Relaxed structures: Be2Ta3

In Be2Ta3, every Be atom was replaced by Ga or Cd. Each began in the structure of Be2Ta3, and the atoms and the lattice relaxed within its symmetry.

Cd2Ta3 (P4/mbm), unstable to distortion according to a learned potential, relaxed in LDA (VASP):
{"group": "P4/mbm", "cell": {"a": 7.472, "c": 3.27}, "sites": [["Cd", "4g", 0.1247, 0.3753, 0], ["Ta", "2a", 0, 0, 0], ["Ta", "4h", 0.1775, 0.6775, 0.5]]}

Ga2Ta3 (P4/mbm), held on the lattice of Be2Ta3, relaxed in PBEsol (Quantum ESPRESSO):
{"group": "P4/mbm", "cell": {"a": 6.455, "c": 3.311}, "sites": [["Ga", "4g", 0.1253, 0.3747, 0], ["Ta", "2a", 0, 0, 0], ["Ta", "4h", 0.1755, 0.6755, 0.5]]}

Ga2Ta3 (P4/mbm), held on the lattice of Be2Ta3, relaxed in LDA (VASP):
{"group": "P4/mbm", "cell": {"a": 6.405, "c": 3.3}, "sites": [["Ga", "4g", 0.125, 0.375, 0], ["Ta", "2a", 0, 0, 0], ["Ta", "4h", 0.1759, 0.6759, 0.5]]}
